Relaxed structures: CsVOCl4

In CsVOCl4, a fraction x of the Cl atoms was replaced by Br. Every composition used one cell of 7 atoms with 4 of these sites, and the atoms and the lattice relaxed.

CsVOCl4 (C2), relaxed in PBEsol (our DFT code):
{"group": "C2", "cell": {"a": 11.301, "b": 5.257, "c": 6.894, "beta": 111.48}, "sites": [["Cl", "4c", 0.1429, 0.5141, 0.3573], ["Cl", "4c", 0.1519, 0.5116, 0.8136], ["Cs", "2a", 0, 0.0041, 0], ["O", "2b", 0, 0.1152, 0.5], ["V", "2b", 0, 0.4141, 0.5]]}

CsVOCl4 (C2), relaxed in WC (GPAW):
{"group": "C2", "cell": {"a": 11.558, "b": 5.331, "c": 6.92, "beta": 112.25}, "sites": [["Cl", "4c", 0.1397, 0.5129, 0.3582], ["Cl", "4c", 0.1505, 0.5111, 0.8153], ["Cs", "2a", 0, 0.0033, 0], ["O", "2b", 0, 0.1194, 0.5], ["V", "2b", 0, 0.4142, 0.5]]}

CsVOCl4 (C2), relaxed in mBEEF (VASP):
{"group": "C2", "cell": {"a": 11.4, "b": 5.49, "c": 7.019, "beta": 111.37}, "sites": [["Cl", "4c", 0.1425, 0.5133, 0.3605], ["Cl", "4c", 0.1506, 0.507, 0.8096], ["Cs", "2a", 0, 0.9986, 0], ["O", "2b", 0, 0.1289, 0.5], ["V", "2b", 0, 0.417, 0.5]]}

CsVOCl4 (C2), relaxed in N12-SX (VASP):
{"group": "C2", "cell": {"a": 11.328, "b": 5.433, "c": 6.962, "beta": 111.95}, "sites": [["Cl", "4c", 0.1427, 0.5137, 0.3614], ["Cl", "4c", 0.1516, 0.5084, 0.8129], ["Cs", "2a", 0, 0.0015, 0], ["O", "2b", 0, 0.1256, 0.5], ["V", "2b", 0, 0.4136, 0.5]]}

CsVOCl4 (C2), relaxed in HSE06 (VASP):
{"group": "C2", "cell": {"a": 11.916, "b": 5.517, "c": 7.101, "beta": 114.31}, "sites": [["Cl", "4c", 0.1348, 0.5105, 0.3656], ["Cl", "4c", 0.1499, 0.5088, 0.8134], ["Cs", "2a", 0, 0.0005, 0], ["O", "2b", 0, 0.1316, 0.5], ["V", "2b", 0, 0.4142, 0.5]]}

CsVOBrCl3 (P1), relaxed in PBEsol (our DFT code):
7
Lattice="5.6738 -2.6571 0.1005 5.696 2.7053 0.0972 -2.6163 -0.0159 6.4069" pbc="T T T"
Cl 3.475 0.088 1.299
Br 6.505 0.081 2.388
O 4.345 -2.02 3.311
V 4.351 -0.448 3.317
Cl 2.372 0.084 4.219
Cl 5.256 0.061 5.343
Cs 8.701 0.057 6.543

CsVOBrCl3 (P1), relaxed in HSE06 (VASP):
7
Lattice="6.0818 -2.8312 -0.095 6.0927 2.8549 -0.0988 -3.0268 -0.0106 6.4769" pbc="T T T"
Cl 3.688 0.056 1.153
Br 6.717 0.036 2.212
O 4.554 -2.042 3.175
V 4.548 -0.484 3.165
Cl 2.555 0.036 4.062
Cl 5.448 0.083 5.161
Cs 9.074 0.007 6.206

CsVOBr2Cl2 (C2), relaxed in PBEsol (our DFT code):
{"group": "C2", "cell": {"a": 11.869, "b": 5.171, "c": 7.146, "beta": 110.46}, "sites": [["Br", "4c", 0.1576, 0.5137, 0.8176], ["Cl", "4c", 0.1326, 0.5153, 0.3539], ["Cs", "2a", 0, 0.0074, 0], ["O", "2b", 0, 0.108, 0.5], ["V", "2b", 0, 0.4115, 0.5]]}

CsVOBr2Cl2 (C2), relaxed in WC (GPAW):
{"group": "C2", "cell": {"a": 12.109, "b": 5.284, "c": 7.121, "beta": 111.05}, "sites": [["Br", "4c", 0.156, 0.5121, 0.8217], ["Cl", "4c", 0.1299, 0.5141, 0.3537], ["Cs", "2a", 0, 0.0062, 0], ["O", "2b", 0, 0.1146, 0.5], ["V", "2b", 0, 0.4118, 0.5]]}

CsVOBr2Cl2 (C2), relaxed in mBEEF (VASP):
{"group": "C2", "cell": {"a": 12.199, "b": 5.365, "c": 7.394, "beta": 111.3}, "sites": [["Br", "4c", 0.1548, 0.512, 0.811], ["Cl", "4c", 0.1297, 0.5135, 0.3615], ["Cs", "2a", 0, 0.0067, 0], ["O", "2b", 0, 0.1164, 0.5], ["V", "2b", 0, 0.4109, 0.5]]}

CsVOBr2Cl2 (C2), relaxed in N12-SX (VASP):
{"group": "C2", "cell": {"a": 11.993, "b": 5.306, "c": 7.291, "beta": 110.61}, "sites": [["Br", "4c", 0.1565, 0.5112, 0.8123], ["Cl", "4c", 0.1308, 0.5152, 0.3574], ["Cs", "2a", 0, 0.0054, 0], ["O", "2b", 0, 0.1161, 0.5], ["V", "2b", 0, 0.4107, 0.5]]}

CsVOBr2Cl2 (C2), relaxed in HSE06 (VASP):
{"group": "C2", "cell": {"a": 12.412, "b": 5.439, "c": 7.347, "beta": 111.56}, "sites": [["Br", "4c", 0.1523, 0.5075, 0.8152], ["Cl", "4c", 0.1268, 0.5143, 0.3619], ["Cs", "2a", 0, 0.0036, 0], ["O", "2b", 0, 0.1257, 0.5], ["V", "2b", 0, 0.412, 0.5]]}

CsVOBr3Cl (P1), relaxed in r2SCAN (our DFT code):
7
Lattice="6.0031 -2.6265 0.1432 6.0067 2.6337 0.1443 -2.7247 -0.0005 6.8641" pbc="T T T"
Br 3.617 0.058 1.415
Br 6.759 0.081 2.627
O 4.61 -2.032 3.6
V 4.618 -0.469 3.59
Cl 2.652 0.098 4.524
Br 5.643 0.059 5.774
Cs 3.234 -2.585 6.932

CsVOBr3Cl (P1), relaxed in PBEsol (our DFT code):
7
Lattice="5.9245 -2.612 0.1506 5.9351 2.6355 0.1543 -2.6761 -0.0009 6.6686" pbc="T T T"
Br 3.586 0.08 1.336
Br 6.707 0.075 2.56
O 4.555 -2.026 3.506
V 4.566 -0.457 3.497
Cl 2.608 0.103 4.418
Br 5.568 0.073 5.674
Cs 3.205 -2.571 6.747

CsVOBr3Cl (P1), relaxed in mBEEF (VASP):
7
Lattice="6.0693 -2.7607 0.1356 6.0628 2.7445 0.1211 -2.7698 -0.0157 6.8517" pbc="T T T"
Br 3.679 0.048 1.397
Br 6.794 0.057 2.633
O 4.641 -2.085 3.563
V 4.649 -0.505 3.563
Cl 2.693 0.071 4.494
Br 5.663 0.006 5.75
Cs 3.271 -2.749 6.919

CsVOBr3Cl (P1), relaxed in HSE06 (VASP):
7
Lattice="6.2933 -2.7561 0.0987 6.2889 2.7451 0.102 -2.9031 0.0065 6.8192" pbc="T T T"
Br 3.86 0.029 1.348
Br 6.959 0.057 2.587
O 4.809 -2.048 3.544
V 4.816 -0.491 3.53
Cl 2.85 0.083 4.423
Br 5.803 0.046 5.705
Cs 9.622 0.022 6.942

CsVOBr4 (C2), relaxed in PBEsol (our DFT code):
{"group": "C2", "cell": {"a": 11.834, "b": 5.351, "c": 7.198, "beta": 109.86}, "sites": [["Br", "4c", 0.1465, 0.514, 0.3506], ["Br", "4c", 0.1537, 0.5108, 0.8168], ["Cs", "2a", 0, 0.0081, 0], ["O", "2b", 0, 0.1169, 0.5], ["V", "2b", 0, 0.4102, 0.5]]}

CsVOBr4 (C2), relaxed in WC (GPAW):
{"group": "C2", "cell": {"a": 11.95, "b": 5.429, "c": 7.194, "beta": 110.18}, "sites": [["Br", "4c", 0.1455, 0.513, 0.3509], ["Br", "4c", 0.1529, 0.51, 0.8191], ["Cs", "2a", 0, 0.0074, 0], ["O", "2b", 0, 0.1213, 0.5], ["V", "2b", 0, 0.4104, 0.5]]}

CsVOBr4 (C2), relaxed in mBEEF (VASP):
{"group": "C2", "cell": {"a": 12.484, "b": 5.516, "c": 7.478, "beta": 111.45}, "sites": [["Br", "4c", 0.1382, 0.5134, 0.3567], ["Br", "4c", 0.1503, 0.5081, 0.81], ["Cs", "2a", 0, 0.0053, 0], ["O", "2b", 0, 0.125, 0.5], ["V", "2b", 0, 0.4116, 0.5]]}

CsVOBr4 (C2), relaxed in N12-SX (VASP):
{"group": "C2", "cell": {"a": 12.124, "b": 5.553, "c": 7.348, "beta": 110.73}, "sites": [["Br", "4c", 0.1417, 0.5138, 0.3528], ["Br", "4c", 0.1527, 0.5069, 0.8126], ["Cs", "2a", 0, 0.006, 0], ["O", "2b", 0, 0.1281, 0.5], ["V", "2b", 0, 0.4095, 0.5]]}

CsVOBr4 (C2), relaxed in HSE06 (VASP):
{"group": "C2", "cell": {"a": 12.64, "b": 5.597, "c": 7.453, "beta": 111.82}, "sites": [["Br", "4c", 0.1358, 0.5119, 0.3563], ["Br", "4c", 0.1484, 0.5063, 0.8114], ["Cs", "2a", 0, 0.0058, 0], ["O", "2b", 0, 0.1324, 0.5], ["V", "2b", 0, 0.4105, 0.5]]}
